Relaxed structures: ScGe2

In ScGe2, one Ge atom in 36 (next to 2 Ge and 6 Sc) was replaced by Al, Ga or As. All runs used one cell of 54 atoms, in which the atoms and the lattice relaxed.

Al substituting for Ge (next to 2 Ge and 6 Sc) in ScGe2 (Cmcm), 1 in 36, relaxed in r2SCAN:
{"group": "Amm2", "cell": {"a": 11.384, "b": 11.619, "c": 15.035}, "sites": [["Al", "2a", 0, 0, 0.0775], ["Ge", "2a", 0, 0, 0.4151], ["Ge", "2b", 0.5, 0, 0.2278], ["Ge", "2b", 0.5, 0, 0.9194], ["Ge", "4c", 0.1567, 0, 0.2034], ["Ge", "4c", 0.1678, 0, 0.9204], ["Ge", "4c", 0.3313, 0, 0.4156], ["Ge", "4c", 0.338, 0, 0.1119], ["Ge", "4d", 0, 0.1638, 0.9204], ["Ge", "4d", 0, 0.1684, 0.613], ["Ge", "4e", 0.5, 0.165, 0.4183], ["Ge", "4e", 0.5, 0.1679, 0.7263], ["Ge", "8f", 0.1656, 0.1643, 0.4181], ["Ge", "8f", 0.1664, 0.166, 0.7251], ["Ge", "8f", 0.3352, 0.1638, 0.6144], ["Ge", "8f", 0.3353, 0.1685, 0.9154], ["Sc", "2a", 0, 0, 0.7729], ["Sc", "2b", 0.5, 0, 0.5641], ["Sc", "4c", 0.1652, 0, 0.5657], ["Sc", "4c", 0.3334, 0, 0.7713], ["Sc", "4d", 0, 0.1646, 0.2684], ["Sc", "4e", 0.5, 0.1687, 0.0643], ["Sc", "8f", 0.1754, 0.1736, 0.0638], ["Sc", "8f", 0.3298, 0.1639, 0.2694]]}

Al substituting for Ge (next to 2 Ge and 6 Sc) in ScGe2 (Cmcm), 1 in 36, relaxed in PBEsol:
{"group": "Amm2", "cell": {"a": 11.332, "b": 11.579, "c": 14.678}, "sites": [["Al", "2a", 0, 0, 0.0843], ["Ge", "2a", 0, 0, 0.4149], ["Ge", "2b", 0.5, 0, 0.2285], ["Ge", "2b", 0.5, 0, 0.9189], ["Ge", "4c", 0.1603, 0, 0.2109], ["Ge", "4c", 0.1674, 0, 0.9203], ["Ge", "4c", 0.332, 0, 0.4159], ["Ge", "4c", 0.3367, 0, 0.1077], ["Ge", "4d", 0, 0.1647, 0.9192], ["Ge", "4d", 0, 0.168, 0.6095], ["Ge", "4e", 0.5, 0.1651, 0.4179], ["Ge", "4e", 0.5, 0.1677, 0.7287], ["Ge", "8f", 0.1658, 0.165, 0.418], ["Ge", "8f", 0.1667, 0.1662, 0.7274], ["Ge", "8f", 0.3347, 0.1682, 0.9154], ["Ge", "8f", 0.3351, 0.1641, 0.6105], ["Sc", "2a", 0, 0, 0.7702], ["Sc", "2b", 0.5, 0, 0.5661], ["Sc", "4c", 0.1655, 0, 0.5672], ["Sc", "4c", 0.3333, 0, 0.7691], ["Sc", "4d", 0, 0.1654, 0.2666], ["Sc", "4e", 0.5, 0.1686, 0.0661], ["Sc", "8f", 0.1739, 0.1726, 0.0657], ["Sc", "8f", 0.3309, 0.1642, 0.2675]]}

Al substituting for Ge (next to 2 Ge and 6 Sc) in ScGe2 (Cmcm), 1 in 36, relaxed in HSE06:
{"group": "Amm2", "cell": {"a": 11.377, "b": 11.654, "c": 14.924}, "sites": [["Al", "2a", 0, 0, 0.0775], ["Ge", "2a", 0, 0, 0.4153], ["Ge", "2b", 0.5, 0, 0.2293], ["Ge", "2b", 0.5, 0, 0.9196], ["Ge", "4c", 0.1569, 0, 0.2048], ["Ge", "4c", 0.1686, 0, 0.9199], ["Ge", "4c", 0.3311, 0, 0.4159], ["Ge", "4c", 0.3381, 0, 0.1106], ["Ge", "4d", 0, 0.1634, 0.9197], ["Ge", "4d", 0, 0.1688, 0.6119], ["Ge", "4e", 0.5, 0.1646, 0.4185], ["Ge", "4e", 0.5, 0.1682, 0.7272], ["Ge", "8f", 0.1655, 0.1647, 0.4186], ["Ge", "8f", 0.1666, 0.1662, 0.7264], ["Ge", "8f", 0.3351, 0.164, 0.6128], ["Ge", "8f", 0.3354, 0.1686, 0.9151], ["Sc", "2a", 0, 0, 0.7714], ["Sc", "2b", 0.5, 0, 0.5653], ["Sc", "4c", 0.165, 0, 0.5669], ["Sc", "4c", 0.3336, 0, 0.77], ["Sc", "4d", 0, 0.1648, 0.268], ["Sc", "4e", 0.5, 0.1687, 0.0652], ["Sc", "8f", 0.1752, 0.1731, 0.0647], ["Sc", "8f", 0.3297, 0.1637, 0.2686]]}

Ga substituting for Ge (next to 2 Ge and 6 Sc) in ScGe2 (Cmcm), 1 in 36, relaxed in r2SCAN:
{"group": "Amm2", "cell": {"a": 11.375, "b": 11.605, "c": 15.053}, "sites": [["Ga", "2a", 0, 0, 0.0998], ["Ge", "2a", 0, 0, 0.4152], ["Ge", "2b", 0.5, 0, 0.2241], ["Ge", "2b", 0.5, 0, 0.9185], ["Ge", "4c", 0.1634, 0, 0.214], ["Ge", "4c", 0.167, 0, 0.9194], ["Ge", "4c", 0.3324, 0, 0.4153], ["Ge", "4c", 0.3354, 0, 0.1109], ["Ge", "4d", 0, 0.1655, 0.9171], ["Ge", "4d", 0, 0.1681, 0.6122], ["Ge", "4e", 0.5, 0.1661, 0.4181], ["Ge", "4e", 0.5, 0.1672, 0.7238], ["Ge", "8f", 0.1661, 0.1655, 0.418], ["Ge", "8f", 0.1667, 0.1664, 0.724], ["Ge", "8f", 0.334, 0.1653, 0.6124], ["Ge", "8f", 0.3341, 0.1675, 0.9152], ["Sc", "2a", 0, 0, 0.7711], ["Sc", "2b", 0.5, 0, 0.5639], ["Sc", "4c", 0.1656, 0, 0.5648], ["Sc", "4c", 0.3334, 0, 0.7701], ["Sc", "4d", 0, 0.1658, 0.2691], ["Sc", "4e", 0.5, 0.1677, 0.064], ["Sc", "8f", 0.1707, 0.1697, 0.0636], ["Sc", "8f", 0.332, 0.1652, 0.2693]]}

Ga substituting for Ge (next to 2 Ge and 6 Sc) in ScGe2 (Cmcm), 1 in 36, relaxed in PBEsol:
{"group": "Amm2", "cell": {"a": 11.319, "b": 11.563, "c": 14.705}, "sites": [["Ga", "2a", 0, 0, 0.0989], ["Ge", "2a", 0, 0, 0.4152], ["Ge", "2b", 0.5, 0, 0.2265], ["Ge", "2b", 0.5, 0, 0.9182], ["Ge", "4c", 0.1641, 0, 0.2181], ["Ge", "4c", 0.1669, 0, 0.9193], ["Ge", "4c", 0.3326, 0, 0.4155], ["Ge", "4c", 0.3349, 0, 0.1077], ["Ge", "4d", 0, 0.1657, 0.9169], ["Ge", "4d", 0, 0.1679, 0.609], ["Ge", "4e", 0.5, 0.166, 0.418], ["Ge", "4e", 0.5, 0.1672, 0.7267], ["Ge", "8f", 0.1662, 0.1657, 0.418], ["Ge", "8f", 0.1668, 0.1665, 0.7266], ["Ge", "8f", 0.3339, 0.1674, 0.9153], ["Ge", "8f", 0.334, 0.1654, 0.6091], ["Sc", "2a", 0, 0, 0.7689], ["Sc", "2b", 0.5, 0, 0.5659], ["Sc", "4c", 0.1658, 0, 0.5665], ["Sc", "4c", 0.3333, 0, 0.7682], ["Sc", "4d", 0, 0.166, 0.2674], ["Sc", "4e", 0.5, 0.1676, 0.0658], ["Sc", "8f", 0.1702, 0.1695, 0.0655], ["Sc", "8f", 0.3323, 0.1653, 0.2675]]}

Ga substituting for Ge (next to 2 Ge and 6 Sc) in ScGe2 (Cmcm), 1 in 36, relaxed in HSE06:
{"group": "Amm2", "cell": {"a": 11.372, "b": 11.647, "c": 14.936}, "sites": [["Ga", "2a", 0, 0, 0.0975], ["Ge", "2a", 0, 0, 0.4152], ["Ge", "2b", 0.5, 0, 0.2256], ["Ge", "2b", 0.5, 0, 0.9186], ["Ge", "4c", 0.1632, 0, 0.2149], ["Ge", "4c", 0.1673, 0, 0.9195], ["Ge", "4c", 0.3323, 0, 0.4153], ["Ge", "4c", 0.3355, 0, 0.1096], ["Ge", "4d", 0, 0.1653, 0.917], ["Ge", "4d", 0, 0.1683, 0.611], ["Ge", "4e", 0.5, 0.1659, 0.4183], ["Ge", "4e", 0.5, 0.1673, 0.7252], ["Ge", "8f", 0.1661, 0.1655, 0.4182], ["Ge", "8f", 0.1667, 0.1665, 0.7254], ["Ge", "8f", 0.3341, 0.1652, 0.611], ["Ge", "8f", 0.3342, 0.1676, 0.9151], ["Sc", "2a", 0, 0, 0.77], ["Sc", "2b", 0.5, 0, 0.5651], ["Sc", "4c", 0.1655, 0, 0.5659], ["Sc", "4c", 0.3334, 0, 0.7691], ["Sc", "4d", 0, 0.1657, 0.2682], ["Sc", "4e", 0.5, 0.1678, 0.065], ["Sc", "8f", 0.1711, 0.17, 0.0646], ["Sc", "8f", 0.332, 0.1651, 0.2684]]}

As substituting for Ge (next to 2 Ge and 6 Sc) in ScGe2 (Cmcm), 1 in 36, relaxed in r2SCAN:
{"group": "Amm2", "cell": {"a": 11.345, "b": 11.617, "c": 15.056}, "sites": [["As", "2a", 0, 0, 0.1153], ["Ge", "2a", 0, 0, 0.4156], ["Ge", "2b", 0.5, 0, 0.2217], ["Ge", "2b", 0.5, 0, 0.9187], ["Ge", "4c", 0.1667, 0, 0.917], ["Ge", "4c", 0.1695, 0, 0.2309], ["Ge", "4c", 0.332, 0, 0.1116], ["Ge", "4c", 0.333, 0, 0.4141], ["Ge", "4d", 0, 0.166, 0.9141], ["Ge", "4d", 0, 0.1668, 0.6093], ["Ge", "4e", 0.5, 0.1658, 0.7217], ["Ge", "4e", 0.5, 0.1668, 0.4181], ["Ge", "8f", 0.1664, 0.1669, 0.7215], ["Ge", "8f", 0.1668, 0.1678, 0.4187], ["Ge", "8f", 0.333, 0.1673, 0.6098], ["Ge", "8f", 0.3333, 0.1662, 0.9149], ["Sc", "2a", 0, 0, 0.7679], ["Sc", "2b", 0.5, 0, 0.5633], ["Sc", "4c", 0.1671, 0, 0.5632], ["Sc", "4c", 0.333, 0, 0.769], ["Sc", "4d", 0, 0.1663, 0.27], ["Sc", "4e", 0.5, 0.1663, 0.0638], ["Sc", "8f", 0.1653, 0.1645, 0.0638], ["Sc", "8f", 0.3345, 0.1684, 0.2694]]}

As substituting for Ge (next to 2 Ge and 6 Sc) in ScGe2 (Cmcm), 1 in 36, relaxed in PBEsol:
{"group": "Amm2", "cell": {"a": 11.291, "b": 11.568, "c": 14.7}, "sites": [["As", "2a", 0, 0, 0.1122], ["Ge", "2a", 0, 0, 0.4159], ["Ge", "2b", 0.5, 0, 0.2248], ["Ge", "2b", 0.5, 0, 0.9181], ["Ge", "4c", 0.1668, 0, 0.9165], ["Ge", "4c", 0.1696, 0, 0.2332], ["Ge", "4c", 0.3324, 0, 0.1083], ["Ge", "4c", 0.3332, 0, 0.4148], ["Ge", "4d", 0, 0.1662, 0.9144], ["Ge", "4d", 0, 0.1668, 0.6066], ["Ge", "4e", 0.5, 0.166, 0.7247], ["Ge", "4e", 0.5, 0.1669, 0.4179], ["Ge", "8f", 0.1664, 0.167, 0.7248], ["Ge", "8f", 0.1668, 0.1678, 0.4183], ["Ge", "8f", 0.3329, 0.1674, 0.6069], ["Ge", "8f", 0.3333, 0.1662, 0.9152], ["Sc", "2a", 0, 0, 0.7662], ["Sc", "2b", 0.5, 0, 0.5653], ["Sc", "4c", 0.167, 0, 0.5651], ["Sc", "4c", 0.333, 0, 0.7671], ["Sc", "4d", 0, 0.1661, 0.2679], ["Sc", "4e", 0.5, 0.1663, 0.0655], ["Sc", "8f", 0.1652, 0.1644, 0.0656], ["Sc", "8f", 0.3343, 0.1682, 0.2675]]}

As substituting for Ge (next to 2 Ge and 6 Sc) in ScGe2 (Cmcm), 1 in 36, relaxed in HSE06:
{"group": "Amm2", "cell": {"a": 11.338, "b": 11.66, "c": 14.927}, "sites": [["As", "2a", 0, 0, 0.1146], ["Ge", "2a", 0, 0, 0.4157], ["Ge", "2b", 0.5, 0, 0.2231], ["Ge", "2b", 0.5, 0, 0.9186], ["Ge", "4c", 0.1668, 0, 0.9168], ["Ge", "4c", 0.1695, 0, 0.2324], ["Ge", "4c", 0.3322, 0, 0.1102], ["Ge", "4c", 0.3329, 0, 0.4141], ["Ge", "4d", 0, 0.1659, 0.9141], ["Ge", "4d", 0, 0.167, 0.6078], ["Ge", "4e", 0.5, 0.1658, 0.723], ["Ge", "4e", 0.5, 0.1667, 0.4182], ["Ge", "8f", 0.1664, 0.167, 0.7229], ["Ge", "8f", 0.1668, 0.168, 0.4188], ["Ge", "8f", 0.3329, 0.1674, 0.6083], ["Ge", "8f", 0.3333, 0.1662, 0.9149], ["Sc", "2a", 0, 0, 0.7667], ["Sc", "2b", 0.5, 0, 0.5643], ["Sc", "4c", 0.1671, 0, 0.5642], ["Sc", "4c", 0.3329, 0, 0.7679], ["Sc", "4d", 0, 0.1663, 0.2691], ["Sc", "4e", 0.5, 0.1662, 0.0647], ["Sc", "8f", 0.1652, 0.1641, 0.0647], ["Sc", "8f", 0.3345, 0.1684, 0.2684]]}
